Relaxed structures: HfS2

Films of HfS2 with (110) faces were cut to different thicknesses. Each has the bulk's composition, and bare surfaces. The in-plane lattice was held at the bulk's, and all atoms relaxed.

HfS2 (I-42d), relaxed in PBE (GPAW):
{"group": "I-42d", "cell": {"a": 6.102, "c": 10.479}, "sites": [["Hf", "4a", 0, 0, 0], ["S", "8d", 0.2155, 0.25, 0.125]]}

The (110) surface of HfS2 (I-42d), 5.8 Å film, relaxed in PBE (GPAW) (doubtful: the cells may differ in a second way, such as a distortion that only some of them made, so their differences needn't come from the stated change):
9
Lattice="6.7724 0.4467 0 -1.7383 6.5608 0 0 0 16.9547" pbc="T T F"
S 1.246 1.434 6.841
S 2.646 5.335 6.784
S 4.48 2.438 8.042
Hf 2.179 3.276 8.097
Hf 1.687 6.756 8.477
Hf 0.108 0.393 8.857
S -0.102 5.041 8.913
S 1.556 1.865 10.114
S 3.34 6.301 10.17

The (110) surface of HfS2 (I-42d), 7.8 Å film, relaxed in PBE (GPAW) (doubtful: the cells may differ in a second way, such as a distortion that only some of them made, so their differences needn't come from the stated change):
12
Lattice="6.7724 0.4467 0 -1.7383 6.5608 0 0 0 18.8964" pbc="T T F"
S 3.735 1.329 6.512
S 1.357 4.274 6.834
Hf 2.9 2.863 8.091
Hf 1.79 6.144 8.278
S 4.047 5.127 8.618
S 1.273 1.286 9.01
S 4.659 1.51 9.886
S 0.661 4.904 10.278
Hf 5.176 6.367 10.619
Hf -0.486 2.64 10.805
S 4.743 4.497 12.062
S 0.349 1.105 12.385
